Relaxed structures: Si4C3Ge

Biaxial strain was applied to Si4C3Ge in the (001) plane. Positive strain is tensile. Indices refer to the conventional cell of the ordered crystal (Pmm2). The atoms and the rest of the lattice relaxed, so that the only stress is the imposed one.

Si4C3Ge (Pmm2), relaxed in rev-vdW-DF2 (VASP):
{"group": "Pmm2", "cell": {"a": 3.119, "b": 6.818, "c": 4.692}, "sites": [["C", "1c", 0.5, 0, 0.5077], ["C", "2g", 0, 0.2201, 0.0074], ["Ge", "1d", 0.5, 0.5, 0.5189], ["Si", "1a", 0, 0, 0.271], ["Si", "1b", 0, 0.5, 0.1365], ["Si", "2h", 0.5, 0.2082, 0.7756]]}

Si4C3Ge (Pmm2), relaxed in r2SCAN+SOC (our DFT code) (doubtful: the k-mesh, or the interpolation on it, may be too coarse):
{"group": "Pmm2", "cell": {"a": 3.122, "b": 6.751, "c": 4.673}, "sites": [["C", "1c", 0.5, 0, 0.5073], ["C", "2g", 0, 0.2222, 0.0061], ["Ge", "1d", 0.5, 0.5, 0.5164], ["Si", "1a", 0, 0, 0.2701], ["Si", "1b", 0, 0.5, 0.1444], ["Si", "2h", 0.5, 0.2102, 0.7749]]}

Si4C3Ge (Pmm2), relaxed in MS-B86bl (VASP):
{"group": "Pmm2", "cell": {"a": 3.12, "b": 6.785, "c": 4.685}, "sites": [["C", "1c", 0.5, 0, 0.5077], ["C", "2g", 0, 0.2214, 0.007], ["Ge", "1d", 0.5, 0.5, 0.518], ["Si", "1a", 0, 0, 0.2707], ["Si", "1b", 0, 0.5, 0.1394], ["Si", "2h", 0.5, 0.21, 0.775]]}

Si4C3Ge (Pmm2), -1% biaxial strain in the (001) plane, relaxed in r2SCAN (our DFT code) (doubtful: the k-mesh, or the interpolation on it, may be too coarse):
{"group": "Pmm2", "cell": {"a": 3.091, "b": 6.682, "c": 4.707}, "sites": [["C", "1c", 0.5, 0, 0.5074], ["C", "2g", 0, 0.2221, 0.0063], ["Ge", "1d", 0.5, 0.5, 0.5156], ["Si", "1a", 0, 0, 0.2705], ["Si", "1b", 0, 0.5, 0.1434], ["Si", "2h", 0.5, 0.2103, 0.7752]]}

Si4C3Ge (Pmm2), -1% biaxial strain in the (001) plane, relaxed in PBEsol (our DFT code):
{"group": "Pmm2", "cell": {"a": 3.069, "b": 6.703, "c": 4.702}, "sites": [["C", "1c", 0.5, 0, 0.5079], ["C", "2g", 0, 0.2213, 0.0082], ["Ge", "1d", 0.5, 0.5, 0.517], ["Si", "1a", 0, 0, 0.271], ["Si", "1b", 0, 0.5, 0.1366], ["Si", "2h", 0.5, 0.2091, 0.7756]]}

Si4C3Ge (Pmm2), -1% biaxial strain in the (001) plane, relaxed in rev-vdW-DF2 (VASP):
{"group": "Pmm2", "cell": {"a": 3.088, "b": 6.75, "c": 4.726}, "sites": [["C", "1c", 0.5, 0, 0.5079], ["C", "2g", 0, 0.2202, 0.0076], ["Ge", "1d", 0.5, 0.5, 0.5176], ["Si", "1a", 0, 0, 0.2713], ["Si", "1b", 0, 0.5, 0.1364], ["Si", "2h", 0.5, 0.2085, 0.7758]]}

Si4C3Ge (Pmm2), -1% biaxial strain in the (001) plane, relaxed in r2SCAN+SOC (our DFT code) (doubtful: the k-mesh, or the interpolation on it, may be too coarse):
{"group": "Pmm2", "cell": {"a": 3.09, "b": 6.683, "c": 4.706}, "sites": [["C", "1c", 0.5, 0, 0.5074], ["C", "2g", 0, 0.2221, 0.0064], ["Ge", "1d", 0.5, 0.5, 0.5157], ["Si", "1a", 0, 0, 0.2705], ["Si", "1b", 0, 0.5, 0.1433], ["Si", "2h", 0.5, 0.2103, 0.7752]]}

Si4C3Ge (Pmm2), -1% biaxial strain in the (001) plane, relaxed in MS-B86bl (VASP):
{"group": "Pmm2", "cell": {"a": 3.089, "b": 6.717, "c": 4.72}, "sites": [["C", "1c", 0.5, 0, 0.508], ["C", "2g", 0, 0.2213, 0.0073], ["Ge", "1d", 0.5, 0.5, 0.5166], ["Si", "1a", 0, 0, 0.2712], ["Si", "1b", 0, 0.5, 0.139], ["Si", "2h", 0.5, 0.2102, 0.7753]]}

Si4C3Ge (Pmm2), -1% biaxial strain in the (001) plane, relaxed in HSE06 (our DFT code):
{"group": "Pmm2", "cell": {"a": 3.14, "b": 6.612, "c": 4.684}, "sites": [["C", "1c", 0.5, 0, 0.5059], ["C", "2g", 0, 0.2243, 0.004], ["Ge", "1d", 0.5, 0.5, 0.5098], ["Si", "1a", 0, 0, 0.2706], ["Si", "1b", 0, 0.5, 0.1552], ["Si", "2h", 0.5, 0.2117, 0.7753]]}

Si4C3Ge (Pmm2), +1% biaxial strain in the (001) plane, relaxed in r2SCAN (our DFT code) (doubtful: the k-mesh, or the interpolation on it, may be too coarse):
{"group": "Pmm2", "cell": {"a": 3.153, "b": 6.817, "c": 4.641}, "sites": [["C", "1c", 0.5, 0, 0.5072], ["C", "2g", 0, 0.2226, 0.0055], ["Ge", "1d", 0.5, 0.5, 0.5168], ["Si", "1a", 0, 0, 0.2696], ["Si", "1b", 0, 0.5, 0.1467], ["Si", "2h", 0.5, 0.2103, 0.7743]]}

Si4C3Ge (Pmm2), +1% biaxial strain in the (001) plane, relaxed in PBEsol (our DFT code):
{"group": "Pmm2", "cell": {"a": 3.131, "b": 6.838, "c": 4.63}, "sites": [["C", "1c", 0.5, 0, 0.5075], ["C", "2g", 0, 0.2212, 0.0077], ["Ge", "1d", 0.5, 0.5, 0.5196], ["Si", "1a", 0, 0, 0.2703], ["Si", "1b", 0, 0.5, 0.1365], ["Si", "2h", 0.5, 0.2087, 0.7753]]}

Si4C3Ge (Pmm2), +1% biaxial strain in the (001) plane, relaxed in rev-vdW-DF2 (VASP):
{"group": "Pmm2", "cell": {"a": 3.15, "b": 6.886, "c": 4.659}, "sites": [["C", "1c", 0.5, 0, 0.5076], ["C", "2g", 0, 0.2201, 0.0071], ["Ge", "1d", 0.5, 0.5, 0.5201], ["Si", "1a", 0, 0, 0.2707], ["Si", "1b", 0, 0.5, 0.1367], ["Si", "2h", 0.5, 0.208, 0.7753]]}

Si4C3Ge (Pmm2), +1% biaxial strain in the (001) plane, relaxed in r2SCAN+SOC (our DFT code) (doubtful: the k-mesh, or the interpolation on it, may be too coarse):
{"group": "Pmm2", "cell": {"a": 3.153, "b": 6.818, "c": 4.641}, "sites": [["C", "1c", 0.5, 0, 0.5072], ["C", "2g", 0, 0.2225, 0.0056], ["Ge", "1d", 0.5, 0.5, 0.517], ["Si", "1a", 0, 0, 0.2696], ["Si", "1b", 0, 0.5, 0.1464], ["Si", "2h", 0.5, 0.2102, 0.7744]]}

Si4C3Ge (Pmm2), +1% biaxial strain in the (001) plane, relaxed in MS-B86bl (VASP):
{"group": "Pmm2", "cell": {"a": 3.151, "b": 6.853, "c": 4.648}, "sites": [["C", "1c", 0.5, 0, 0.5072], ["C", "2g", 0, 0.2214, 0.0066], ["Ge", "1d", 0.5, 0.5, 0.5202], ["Si", "1a", 0, 0, 0.2701], ["Si", "1b", 0, 0.5, 0.14], ["Si", "2h", 0.5, 0.2097, 0.7746]]}

Si4C3Ge (Pmm2), +1% biaxial strain in the (001) plane, relaxed in HSE06 (our DFT code):
{"group": "Pmm2", "cell": {"a": 3.204, "b": 6.746, "c": 4.614}, "sites": [["C", "1c", 0.5, 0, 0.5058], ["C", "2g", 0, 0.2243, 0.0036], ["Ge", "1d", 0.5, 0.5, 0.5112], ["Si", "1a", 0, 0, 0.2701], ["Si", "1b", 0, 0.5, 0.1564], ["Si", "2h", 0.5, 0.2114, 0.7747]]}

Si4C3Ge (Pmm2), +2% biaxial strain in the (001) plane, relaxed in r2SCAN (our DFT code) (doubtful: the k-mesh, or the interpolation on it, may be too coarse):
{"group": "Pmm2", "cell": {"a": 3.185, "b": 6.884, "c": 4.601}, "sites": [["C", "1c", 0.5, 0, 0.5069], ["C", "2g", 0, 0.2229, 0.0049], ["Ge", "1d", 0.5, 0.5, 0.5165], ["Si", "1a", 0, 0, 0.269], ["Si", "1b", 0, 0.5, 0.1512], ["Si", "2h", 0.5, 0.2106, 0.7733]]}

Si4C3Ge (Pmm2), +2% biaxial strain in the (001) plane, relaxed in PBEsol (our DFT code):
{"group": "Pmm2", "cell": {"a": 3.162, "b": 6.906, "c": 4.594}, "sites": [["C", "1c", 0.5, 0, 0.5074], ["C", "2g", 0, 0.2213, 0.0075], ["Ge", "1d", 0.5, 0.5, 0.5209], ["Si", "1a", 0, 0, 0.27], ["Si", "1b", 0, 0.5, 0.1366], ["Si", "2h", 0.5, 0.2085, 0.7751]]}

Si4C3Ge (Pmm2), +2% biaxial strain in the (001) plane, relaxed in rev-vdW-DF2 (VASP):
{"group": "Pmm2", "cell": {"a": 3.181, "b": 6.955, "c": 4.623}, "sites": [["C", "1c", 0.5, 0, 0.5074], ["C", "2g", 0, 0.22, 0.0068], ["Ge", "1d", 0.5, 0.5, 0.5214], ["Si", "1a", 0, 0, 0.2704], ["Si", "1b", 0, 0.5, 0.1371], ["Si", "2h", 0.5, 0.2077, 0.775]]}

Si4C3Ge (Pmm2), +2% biaxial strain in the (001) plane, relaxed in r2SCAN+SOC (our DFT code) (doubtful: the k-mesh, or the interpolation on it, may be too coarse):
{"group": "Pmm2", "cell": {"a": 3.184, "b": 6.886, "c": 4.601}, "sites": [["C", "1c", 0.5, 0, 0.5069], ["C", "2g", 0, 0.2228, 0.005], ["Ge", "1d", 0.5, 0.5, 0.5167], ["Si", "1a", 0, 0, 0.269], ["Si", "1b", 0, 0.5, 0.1508], ["Si", "2h", 0.5, 0.2106, 0.7733]]}

Si4C3Ge (Pmm2), +2% biaxial strain in the (001) plane, relaxed in MS-B86bl (VASP):
{"group": "Pmm2", "cell": {"a": 3.182, "b": 6.921, "c": 4.614}, "sites": [["C", "1c", 0.5, 0, 0.5069], ["C", "2g", 0, 0.2215, 0.0062], ["Ge", "1d", 0.5, 0.5, 0.5217], ["Si", "1a", 0, 0, 0.2695], ["Si", "1b", 0, 0.5, 0.1408], ["Si", "2h", 0.5, 0.2095, 0.7743]]}

Si4C3Ge (Pmm2), +2% biaxial strain in the (001) plane, relaxed in HSE06 (our DFT code):
{"group": "Pmm2", "cell": {"a": 3.236, "b": 6.813, "c": 4.582}, "sites": [["C", "1c", 0.5, 0, 0.5058], ["C", "2g", 0, 0.2243, 0.0034], ["Ge", "1d", 0.5, 0.5, 0.5121], ["Si", "1a", 0, 0, 0.2698], ["Si", "1b", 0, 0.5, 0.1567], ["Si", "2h", 0.5, 0.2113, 0.7744]]}

Si4C3Ge (Pmm2), +2% biaxial strain in the (001) plane, relaxed in LDA (CP2K):
{"group": "Pmm2", "cell": {"a": 3.143, "b": 6.828, "c": 4.563}, "sites": [["C", "1c", 0.5, 0, 0.5072], ["C", "2g", 0, 0.2222, 0.0064], ["Ge", "1d", 0.5, 0.5, 0.5197], ["Si", "1a", 0, 0, 0.2696], ["Si", "1b", 0, 0.5, 0.1421], ["Si", "2h", 0.5, 0.2094, 0.7743]]}

Si4C3Ge (Pmm2), +2% biaxial strain in the (001) plane, other dimensions held, relaxed in r2SCAN (our DFT code) (doubtful: the k-mesh, or the interpolation on it, may be too coarse):
{"group": "Pmm2", "cell": {"a": 3.185, "b": 6.884, "c": 4.674}, "sites": [["C", "1c", 0.5, 0, 0.5073], ["C", "2g", 0, 0.2228, 0.0045], ["Ge", "1d", 0.5, 0.5, 0.5162], ["Si", "1a", 0, 0, 0.269], ["Si", "1b", 0, 0.5, 0.1512], ["Si", "2h", 0.5, 0.2106, 0.7737]]}

Si4C3Ge (Pmm2), +2% biaxial strain in the (001) plane, other dimensions held, relaxed in PBEsol (our DFT code):
{"group": "Pmm2", "cell": {"a": 3.162, "b": 6.906, "c": 4.666}, "sites": [["C", "1c", 0.5, 0, 0.5076], ["C", "2g", 0, 0.221, 0.0068], ["Ge", "1d", 0.5, 0.5, 0.5201], ["Si", "1a", 0, 0, 0.2701], ["Si", "1b", 0, 0.5, 0.1383], ["Si", "2h", 0.5, 0.2085, 0.7752]]}

Si4C3Ge (Pmm2), +2% biaxial strain in the (001) plane, other dimensions held, relaxed in rev-vdW-DF2 (VASP):
{"group": "Pmm2", "cell": {"a": 3.181, "b": 6.955, "c": 4.692}, "sites": [["C", "1c", 0.5, 0, 0.5076], ["C", "2g", 0, 0.2197, 0.0062], ["Ge", "1d", 0.5, 0.5, 0.5207], ["Si", "1a", 0, 0, 0.2704], ["Si", "1b", 0, 0.5, 0.1385], ["Si", "2h", 0.5, 0.2078, 0.7752]]}

Si4C3Ge (Pmm2), +2% biaxial strain in the (001) plane, other dimensions held, relaxed in r2SCAN+SOC (our DFT code) (doubtful: the k-mesh, or the interpolation on it, may be too coarse):
{"group": "Pmm2", "cell": {"a": 3.184, "b": 6.886, "c": 4.673}, "sites": [["C", "1c", 0.5, 0, 0.5073], ["C", "2g", 0, 0.2227, 0.0046], ["Ge", "1d", 0.5, 0.5, 0.5164], ["Si", "1a", 0, 0, 0.2691], ["Si", "1b", 0, 0.5, 0.1507], ["Si", "2h", 0.5, 0.2105, 0.7737]]}

Si4C3Ge (Pmm2), +2% biaxial strain in the (001) plane, other dimensions held, relaxed in MS-B86bl (VASP):
{"group": "Pmm2", "cell": {"a": 3.182, "b": 6.921, "c": 4.684}, "sites": [["C", "1c", 0.5, 0, 0.507], ["C", "2g", 0, 0.2212, 0.0055], ["Ge", "1d", 0.5, 0.5, 0.5214], ["Si", "1a", 0, 0, 0.2695], ["Si", "1b", 0, 0.5, 0.1423], ["Si", "2h", 0.5, 0.2095, 0.7744]]}

Si4C3Ge (Pmm2), +2% biaxial strain in the (001) plane, other dimensions held, relaxed in HSE06 (our DFT code):
{"group": "Pmm2", "cell": {"a": 3.236, "b": 6.813, "c": 4.649}, "sites": [["C", "1c", 0.5, 0, 0.5062], ["C", "2g", 0, 0.2243, 0.003], ["Ge", "1d", 0.5, 0.5, 0.5112], ["Si", "1a", 0, 0, 0.2697], ["Si", "1b", 0, 0.5, 0.1583], ["Si", "2h", 0.5, 0.2115, 0.7743]]}
